GaPV2O8 (C2/m)

GaPV2O8 was built from GaVO4 (Cmcm) by replacing 50% of the Ga by Al in an ordered pattern, then replacing Al by P.

The DFT code relaxed the cell in r2SCAN, with the DFT code's soft PAW datasets, plane waves to 500 eV, Gaussian smearing of 0.1 eV. A copy was also relaxed with the hybrid HSE06 and PBEsol.

Computing times, on virtual CPUs of a shared AMD EPYC server
Method | k-points | One run
r2SCAN | 7×7×5 | 93 s on 1 CPU
PBEsol | 7×7×5 | 75 s on 1 CPU
r2SCAN (second run) | 7×7×5 | 64 s on 1 CPU
HSE06 | 4×4×3 | 67 s on 2 CPUs
One run is the wall time to compute the 12-atom cell from scratch, at fixed geometry with those k-points, plus any analysis of its bands, orbitals and charges, which differs between methods. Semilocal runs correct the energies, forces and stresses of HSE06 for a coarse k-mesh, and a single run's time leaves them out.

A machine-learned potential finds that this structure, once disturbed, distorts and gains at least 79 meV per atom. The formation energy's elemental references include orthorhombic P. The HSE06 k-mesh is coarse, which can put its gap about 0.05 eV off. Bulk GaPV2O8 was computed with parallel spins. At its relaxed geometry under PBEsol, the lower of two antiparallel starts ends about 25 meV per magnetic atom higher, and no other order was tried.

The crystal is monoclinic (C2/m). Its primitive cell in fractional coordinates:
a, b, c = 4.966, 4.966, 5.766 Å; α, β, γ = 88.75°, 91.25°, 113.24°
O 0.8032 0.1968 0.5207
O 0.1968 0.8032 0.4793
O 0.2289 0.7711 0.0313
O 0.7711 0.2289 0.9687
O 0.2396 0.2043 0.7193
O 0.7604 0.7957 0.2807
O 0.2043 0.2396 0.2807
O 0.7957 0.7604 0.7193
V 0.6501 0.3499 0.7321
V 0.3499 0.6501 0.2679
P 0 0 0.5
Ga 0 0 0

Method | Band gap (eV) | Formation energy (eV/atom) | Spin moment per atom (μB) | Volume per atom (Å³)
r2SCAN | 0.14 | −2.136 | 0.17 | 10.89
HSE06 | 2.13 | −2.096 | 0.17 | 10.90
PBEsol | 0.00 | −1.987 | 0.17 | 10.89

The r2SCAN gap is so narrow that the bands may be crossed or inverted. PBEsol+DMFT in the program w2dynamics has no result, as its self-consistent loop didn't settle.

At 0 K, r2SCAN finds no imaginary vibration at the zone centre.